Nb2MoS8 (C2/m)

Nb2MoS8 was modelled from V2MoO8 (C2/m) by replacing V by Nb, then replacing O by S.

Method
The geometry is from r2SCAN (VASP, 520 eV cutoff) under symmetry constraints. Values from PBEsol (VASP) follow a separate relaxation.

Computing times, on virtual CPUs of a shared Intel Xeon server
Method | k-points | One run
r2SCAN (VASP) | 7×7×7 | not given
r2SCAN (GPAW) | 7×7×7 | 46 min on 8 CPUs
PBEsol (VASP) | 7×7×7 | not given
HSE06 (VASP) | 4×4×4 | not given
One run is the wall time to compute the 11-atom cell from scratch, at fixed geometry with those k-points, plus any analysis of its bands, orbitals and charges, which differs between methods.

A machine-learned potential finds that this structure, once disturbed, distorts and gains at least 118 meV per atom. The formation energy's elemental references include the S8 molecule. The density of states is a broadened average over interpolated bands, and can be 20% or more from the value at the Fermi level itself.

Properties
Property | Method and value
Formation energy (eV/atom) | r2SCAN gives −0.513, PBEsol gives −0.427
Volume per atom (Å³) | r2SCAN gives 25.43, PBEsol gives 24.77
Density of states within 0.4 eV of E_F (states/eV per atom) | r2SCAN gives 0.50, PBEsol gives 0.51

It has no band gap in r2SCAN, and the states at the Fermi level are mainly S p and Mo d. The machine-learned potential PET-OMAD-S has no result, as it relaxes the crystal to another structure.

Structure
data_Nb2MoS8
_symmetry_space_group_name_H-M 'C2/m'
_symmetry_Int_Tables_number 12
_cell_length_a 25.026
_cell_length_b 4.666
_cell_length_c 4.792
_cell_angle_alpha 90
_cell_angle_beta 90.32
_cell_angle_gamma 90
loop_
_atom_site_label
_atom_site_fract_x
_atom_site_fract_y
_atom_site_fract_z
S1 0 0.5 0
S2 0 0 0.5
S3 0.0955 0 0.0141
S4 0.1874 0 0.53
S5 0.2893 0 0.0181
Nb1 0.1855 0 0.0687
Mo1 0 0 0